Tetragonal Mg3GeS4 from first principles

This crystal was modelled from Mg3SnSe4 (I-42m) by replacing Sn by Ge, then replacing Se by S.

Method
r2SCAN: meta-GGA DFT (our DFT code), gave the structure
HSE06: hybrid DFT (VASP), at the r2SCAN geometry
PBEsol: plane-wave DFT (our DFT code), relaxed for itself

Computing times, on virtual CPUs of a shared AMD EPYC server
Method | k-points | One run
r2SCAN (our DFT code) | 5×5×5 | 31 s on 1 CPU
PBEsol (our DFT code) | 5×5×5 | 19 s on 1 CPU
r2SCAN+rVV10 (our DFT code) | 5×5×5 | 14 s on 1 CPU
TM (VASP) | 5×5×5 | not given
HSE06 (VASP) | 3×3×3 | not given
DD-r2SCANH (VASP) | 3×3×3 | not given
One run is the wall time to compute the 8-atom cell from scratch, at fixed geometry with those k-points, plus any analysis of its bands, orbitals and charges, which differs between methods. One run of DD-r2SCANH (VASP) leaves out the run for its permittivity.

The formation energy's elemental references include the S8 molecule.

Structure
data_Mg3GeS4
_symmetry_space_group_name_H-M 'I-42m'
_symmetry_Int_Tables_number 121
_cell_length_a 5.772
_cell_length_b 5.772
_cell_length_c 11.508
_cell_angle_alpha 90
_cell_angle_beta 90
_cell_angle_gamma 90
loop_
_atom_site_label
_atom_site_fract_x
_atom_site_fract_y
_atom_site_fract_z
Mg1 0 0 0
Mg2 0 0.5 0.25
S1 0.2632 0.2632 0.3694
Ge1 0 0 0.5

Mg has 4 S at 2.45 to 2.46 Å; Ge has 4 S at 2.62 Å.

Properties
Property | r2SCAN | HSE06 | PBEsol
Band gap (eV) | 1.53 | 1.97 | 1.19
Formation energy (eV/atom) | −1.189 | n/a | −1.028
Volume per atom (Å³) | 23.96 | n/a | 23.72
Mean static permittivity | 10.3 | n/a | 10.3
Harmonic-mean electron mass (m_e) | 0.537 | n/a | 0.516
Harmonic-mean hole mass (m_e) | 0.90 | n/a | 0.87

In r2SCAN the gap is indirect; the valence edge is mainly S p and Ge s. The hybrid DD-r2SCANH in the program VASP disagrees on the band gap, giving 2.49 eV.

Stability
At 0 K, r2SCAN finds no imaginary vibration at the zone centre, though PBEsol finds it unstable against strain.